Computed properties of HfVTi2N4 (Pmmm)

This crystal was derived from HfZrTi2N4 (Pmmm; itself made from TiN by substitution) by replacing Zr by V.

Method
The geometry is from r2SCAN (our DFT code, 500 eV cutoff) under symmetry constraints. Single-point runs followed with the hybrid HSE06 (our DFT code). Values from PBEsol (our DFT code) follow a separate relaxation.

Computing times, on virtual CPUs of a shared AMD EPYC server
Method | k-points | One run
r2SCAN (our DFT code) | 12×9×6 | 50 s on 1 CPU
r2SCAN (VASP) | 12×9×6 | not given
PBEsol (our DFT code) | 12×9×6 | 43 s on 1 CPU
r2SCAN+D3(BJ)-ATM (our DFT code) | 12×9×6 | 60 s on 1 CPU
HSE06 (our DFT code) | 10×7×5 | 38 s on 4 CPUs
One run is the wall time to compute the 8-atom cell from scratch, at fixed geometry with those k-points, plus any analysis of its bands, orbitals and charges, which differs between methods.

HSE06 tends to make a metal's bands too wide and its moments too large, so a GGA is often nearer to measurement. The density of states is a broadened average over interpolated bands, and can be 20% or more from the value at the Fermi level itself.

Structure
{"space_group": "Pmmm (No. 47)", "abc_angstrom": [3.041, 4.296, 6.061], "angles": [90, 90, 90], "sites": [["N", "1e", 0, 0.5, 0], ["N", "2s", 0.5, 0, 0.2422], ["N", "1g", 0, 0.5, 0.5], ["Ti", "2t", 0.5, 0.5, 0.2318], ["V", "1a", 0, 0, 0], ["Hf", "1c", 0, 0, 0.5]]}

Properties
Formation energy (eV/atom): r2SCAN gives −1.717, PBEsol gives −1.694
Volume per atom (Å³): r2SCAN gives 9.90, PBEsol gives 9.69
Bulk modulus (GPa): PBEsol gives 292
Density of states at E_F (states/eV per atom): r2SCAN gives 0.46, HSE06 gives 0.37, PBEsol gives 0.47
Shear modulus (GPa): PBEsol gives 177
Debye temperature from elasticity (K): PBEsol gives 721

It has no band gap in r2SCAN, and the states at the Fermi level are mainly V d and Ti d. It has none in HSE06 either. PBEsol+DMFT in the program w2dynamics has no result, as it moved more charge than its fixed density allows.

Stability
At 0 K, PBEsol finds an imaginary vibration in a supercell of 192 atoms, which may only come from too few k-points.